Relaxed structures: CdSiNSb

A uniaxial stress strained CdSiNSb along [1-100]. Positive strain is tensile. Indices refer to the conventional cell of the ordered crystal (P3m1). The atoms and the rest of the lattice relaxed, so that the only stress is the imposed one.

CdSiNSb (P3m1), relaxed in PBE (VASP):
{"group": "P3m1", "cell": {"a": 3.913, "c": 6.565}, "sites": [["Cd", "1b", "1/3", "2/3", 0.4408], ["N", "1a", 0, 0, 0.3421], ["Sb", "1b", "1/3", "2/3", 0.8857], ["Si", "1a", 0, 0, 0.0815]]}

CdSiNSb (P3m1), relaxed in PW91 (SIESTA):
{"group": "P3m1", "cell": {"a": 3.915, "c": 6.572}, "sites": [["Cd", "1b", "1/3", "2/3", 0.4396], ["N", "1a", 0, 0, 0.3439], ["Sb", "1b", "1/3", "2/3", 0.8852], ["Si", "1a", 0, 0, 0.0814]]}

CdSiNSb (P3m1), -0.75% uniaxial strain along [1-100], relaxed in PBE (VASP):
{"group": "Cm", "cell": {"a": 6.726, "b": 3.923, "c": 6.571, "beta": 90.09}, "sites": [["Cd", "2a", 0.0002, 0, 0.559], ["N", "2a", 0.1657, 0.5, 0.6581], ["Sb", "2a", 0.0012, 0, 0.1145], ["Si", "2a", 0.1662, 0.5, 0.9184]]}

CdSiNSb (P3m1), +0.75% uniaxial strain along [1-100], relaxed in PBE (VASP):
{"group": "Cm", "cell": {"a": 6.828, "b": 3.902, "c": 6.559, "beta": 90.08}, "sites": [["Cd", "2a", 0.0002, 0, 0.5595], ["N", "2a", 0.3324, 0, 0.6577], ["Sb", "2a", 0.0011, 0, 0.1142], ["Si", "2a", 0.3329, 0, 0.9186]]}

CdSiNSb (P3m1), +1.5% uniaxial strain along [1-100], relaxed in PBE (VASP):
{"group": "Cm", "cell": {"a": 6.879, "b": 3.894, "c": 6.552, "beta": 90.18}, "sites": [["Cd", "2a", 0.0002, 0, 0.5598], ["N", "2a", 0.3315, 0, 0.6575], ["Sb", "2a", 0.0022, 0, 0.114], ["Si", "2a", 0.3328, 0, 0.9187]]}

CdSiNSb (P3m1), +1.5% uniaxial strain along [1-100], other dimensions held, relaxed in PBE (VASP):
{"group": "Cm", "cell": {"a": 6.879, "b": 3.913, "c": 6.565, "beta": 90.0}, "sites": [["Cd", "2a", 0.0007, 0, 0.5601], ["N", "2a", 0.3322, 0, 0.6578], ["Sb", "2a", 0.0011, 0, 0.1135], ["Si", "2a", 0.3327, 0, 0.9186]]}
